Crystal record: YGa3Al2N6 (Cm)

This crystal was built from YSc3Al2N6 (Cm; itself made from ScN by substitution) by replacing Sc by Ga.

Method
The geometry is from PBE (VASP, 520 eV cutoff) under symmetry constraints. Single-point runs followed with r2SCAN (VASP). Values from the machine-learned potential PET-OMAD-S follow a separate relaxation.

Computing times, on virtual CPUs of a shared server
Method | k-points | One run
PBE (VASP) | 7×4×7 | 3.6 min on 2 CPUs
r2SCAN (VASP) | 7×4×7 | 3.1 min on 6 CPUs
PET-OMAD-S | n/a | under 1 s on 1 CPU
One run is the wall time to compute the 12-atom cell from scratch, at fixed geometry with those k-points, plus any analysis of its bands, orbitals and charges, which differs between methods.

The cell's proportions changed by 86% as it relaxed.

Structure
The crystal is monoclinic (Cm). Its primitive cell in extended XYZ format, in Å:
12
Lattice="0 3.2605 0 9.233 0 -0.0203 -2.2728 -1.6303 -4.9135" pbc="T T T"
N 7.612 1.63 -3.035
N 0.84 0 -1.756
N 2.852 1.63 -0.066
N 2.862 1.63 -3.29
N 5.197 0 -1.699
N 7.237 1.63 -0.027
Al 1.833 1.63 -1.713
Al 6.274 1.63 -1.629
Ga -0.451 0 -3.228
Ga 4.028 0 -0.035
Ga 3.968 0 -3.283
Y 8.672 0 -0.024

Properties
Property | Method and value
Band gap (eV) | PBE gives 1.97, r2SCAN gives 2.41
Formation energy (eV/atom) | PBE gives −0.855, PET-OMAD-S gives −0.982
Volume per atom (Å³) | PBE gives 12.34, PET-OMAD-S gives 12.00
Bulk modulus (GPa) | PET-OMAD-S gives 167
Harmonic-mean electron mass (m_e) | PBE gives 0.214, r2SCAN gives 0.228
Harmonic-mean hole mass (m_e) | PBE gives 1.20, r2SCAN gives 1.16

In PBE the gap is indirect; the valence edge is mainly N p; the conduction edge is mainly N s and Ga s.

Stability
At 0 K, PET-OMAD-S finds no imaginary vibration in a supercell of 24 atoms.